Relaxed structures: Ti2In

In Ti2In, every Ti atom was replaced by Mn, Zr or Nb. Each began in the structure of Ti2In, and the atoms and the lattice relaxed within its symmetry.

Ti2In (Cmcm), relaxed in HSE06:
{"group": "Cmcm", "cell": {"a": 3.096, "b": 14.551, "c": 4.864}, "sites": [["In", "4c", 0, 0.3998, 0.75], ["Ti", "4c", 0, 0.0765, 0.75], ["Ti", "4c", 0, 0.2667, 0.25]]}

Mn2In (Cmcm), spin-polarized, not the ground state, relaxed in r2SCAN (doubtful):
{"group": "Cmcm", "cell": {"a": 3.266, "b": 13.951, "c": 4.54}, "sites": [["In", "4c", 0, 0.4055, 0.75], ["Mn", "4c", 0, 0.0816, 0.75], ["Mn", "4c", 0, 0.2591, 0.25]]}

Mn2In (Cmcm), spin-polarized, not the ground state, relaxed in HSE06 (doubtful):
{"group": "Cmcm", "cell": {"a": 3.134, "b": 15.376, "c": 4.715}, "sites": [["In", "4c", 0, 0.389, 0.75], ["Mn", "4c", 0, 0.0623, 0.75], ["Mn", "4c", 0, 0.2762, 0.25]]}

Zr2In (Cmcm), relaxed in r2SCAN:
{"group": "Cmcm", "cell": {"a": 3.332, "b": 15.737, "c": 5.155}, "sites": [["In", "4c", 0, 0.3967, 0.75], ["Zr", "4c", 0, 0.0687, 0.75], ["Zr", "4c", 0, 0.266, 0.25]]}

Zr2In (Cmcm), relaxed in HSE06:
{"group": "Cmcm", "cell": {"a": 3.339, "b": 15.7, "c": 5.152}, "sites": [["In", "4c", 0, 0.3958, 0.75], ["Zr", "4c", 0, 0.0688, 0.75], ["Zr", "4c", 0, 0.2669, 0.25]]}

Nb2In (Cmcm), relaxed in r2SCAN:
{"group": "Cmcm", "cell": {"a": 3.52, "b": 13.909, "c": 4.672}, "sites": [["In", "4c", 0, 0.4047, 0.75], ["Nb", "4c", 0, 0.0781, 0.75], ["Nb", "4c", 0, 0.2627, 0.25]]}

Nb2In (Cmcm), relaxed in HSE06:
{"group": "Cmcm", "cell": {"a": 3.495, "b": 13.869, "c": 4.678}, "sites": [["In", "4c", 0, 0.4046, 0.75], ["Nb", "4c", 0, 0.0788, 0.75], ["Nb", "4c", 0, 0.2631, 0.25]]}

Zr2In (Cmcm), held on the lattice of Ti2In, relaxed in PBEsol:
{"group": "Cmcm", "cell": {"a": 3.102, "b": 14.438, "c": 4.798}, "sites": [["In", "4c", 0, 0.3987, 0.75], ["Zr", "4c", 0, 0.0682, 0.75], ["Zr", "4c", 0, 0.2657, 0.25]]}

Zr2In (Cmcm), held on the lattice of Ti2In, relaxed in r2SCAN:
{"group": "Cmcm", "cell": {"a": 3.133, "b": 14.551, "c": 4.84}, "sites": [["In", "4c", 0, 0.3987, 0.75], ["Zr", "4c", 0, 0.0687, 0.75], ["Zr", "4c", 0, 0.2653, 0.25]]}

Zr2In (Cmcm), held on the lattice of Ti2In, relaxed in HSE06:
{"group": "Cmcm", "cell": {"a": 3.094, "b": 14.554, "c": 4.866}, "sites": [["In", "4c", 0, 0.3979, 0.75], ["Zr", "4c", 0, 0.0681, 0.75], ["Zr", "4c", 0, 0.2664, 0.25]]}
